Computed properties of Gd4Pd3PtBi4 (P-43m)

This crystal was modelled from GdPdBi (F-43m) by replacing 25% of the Pd by Pt in an ordered pattern.

How was it computed?
We optimised the atoms and lattice with plane-wave PBEsol, keeping the symmetry. For comparison we relaxed it with the hybrid HSE06 and the machine-learned potential PET-OMat-S.

Computing times, on virtual CPUs of a shared Intel Xeon server
Method | k-points | One run
PBEsol | 5×5×5 | 2.9 min on 1 CPU
r2SCAN | 5×5×5 | 3.1 min on 1 CPU
HSE06 | 5×5×5 | 2.3 min on 16 CPUs
PET-OMat-S | n/a | under 1 s on 1 CPU
One run is the wall time to compute the 12-atom cell from scratch, at fixed geometry with those k-points, plus any analysis of its bands, orbitals and charges, which differs between methods.

PBEsol: Without U the 4f levels lie too near the Fermi level. HSE06: An open 4f shell can settle in one of several states, which need not be the lowest. HSE06 tends to make a metal's bands too wide and its moments too large, so a GGA is often nearer to measurement. The density of states is a broadened average over interpolated bands, and can be 20% or more from the value at the Fermi level itself. Bulk Gd4Pd3PtBi4 was computed with parallel spins. At its relaxed geometry under PBEsol, the lower of two antiparallel starts ends within 15 meV per magnetic atom, so the true order is left open.

Where are the atoms?
The crystal is cubic, P-43m (No. 215), with a = 6.672 Å. Its sites are Pt 1b (1/2, 1/2, 1/2); Pd 3d (0, 0, 1/2); Gd 4e (0.251, 0.251, 0.251); Bi 4e (0.248, 0.248, 0.752).

What does the calculation predict?
Property | PBEsol | HSE06 | PET-OMat-S
Formation energy (eV/atom) | −0.984 | −1.157 | −0.921
Spin moment per atom (μB) | 2.33 | 2.33 | n/a
Volume per atom (Å³) | 24.75 | 25.36 | 25.93
Bulk modulus (GPa) | 88 | n/a | 76
Density of states within 0.4 eV of E_F (states/eV per atom) | 0.65 | 0.04 | n/a
Shear modulus (GPa) | 41 | n/a | 37

It has no band gap in PBEsol, and the states at the Fermi level are mainly Gd f. It has none in HSE06 either.

What is known of its stability?
At 0 K, PBEsol finds no imaginary vibration at the zone centre.